Relaxed structures: NiSnS3

Shear strain was applied to NiSnS3 between [1-100] and [11-20]. The strain is the decrease of the right angle between them, in hundredths of a radian. Indices refer to the conventional cell of the ordered crystal (R3m). Only the atoms relaxed in the strained cells.

NiSnS3 (R3m), +2.25% shear strain between [1-100] and [11-20], relaxed in rev-vdW-DF2 (VASP):
5
Lattice="3.1145 1.8214 0 -3.0743 1.7517 0 1.0114 -1.7749 8.3548" pbc="T T T"
Sn -1.011 1.783 1.616
S 1.051 1.818 3.132
S 0.001 -0.01 5.665
Ni 2.063 0.015 6.754
S 1.051 1.788 7.897
